Crystal record: HfNbP2 (P63mc)

This crystal was derived from TaNbP2 (P-6m2; itself made from NbN by substitution) by replacing Ta by Hf, then rearranging the Nb and Hf atoms into a pattern of space group P63mc.

We optimised the atoms and lattice with plane-wave PBEsol in GPAW, keeping the symmetry. For comparison we relaxed it with the machine-learned potential PET-MAD-S 1.6 and LAK (VASP).

Computing times, on virtual CPUs of a shared server
Method | k-points | One run
PBEsol (GPAW) | 12×12×3 | 2.2 min on 2 CPUs
LAK (VASP) | 12×12×3 | not given
PET-MAD-S 1.6 | n/a | under 1 s on 1 CPU
One run is the wall time to compute the 8-atom cell from scratch, at fixed geometry with those k-points, plus any analysis of its bands, orbitals and charges, which differs between methods.

A machine-learned potential finds that this structure, once disturbed, distorts and gains at least 7 meV per atom. The density of states is a broadened average over interpolated bands, and can be 20% or more from the value at the Fermi level itself. The formation energy's elemental references include orthorhombic P.

data_HfNbP2
_symmetry_space_group_name_H-M 'P63mc'
_symmetry_Int_Tables_number 186
_cell_length_a 3.598
_cell_length_b 3.598
_cell_length_c 11.951
_cell_angle_alpha 90
_cell_angle_beta 90
_cell_angle_gamma 120
loop_
_atom_site_label
_atom_site_fract_x
_atom_site_fract_y
_atom_site_fract_z
P1 0 0 0.2386
P2 0.3333 0.6667 0.4954
Nb1 0.3333 0.6667 0.1296
Hf1 0.6667 0.3333 0.3582

At 0 K, PET-MAD-S 1.6 finds it unstable, with imaginary vibration in a supercell of 32 atoms (down to 104i cm⁻¹).

Property | PBEsol | PET-MAD-S 1.6 | LAK
Formation energy (eV/atom) | −1.112 | −1.163 | n/a
Volume per atom (Å³) | 16.75 | 17.09 | 17.51
Bulk modulus (GPa) | n/a | 156 | n/a
Density of states within 0.4 eV of E_F (states/eV per atom) | 0.44 | n/a | 0.41

It has no band gap in PBEsol, and the states at the Fermi level are mainly Nb d and Hf d.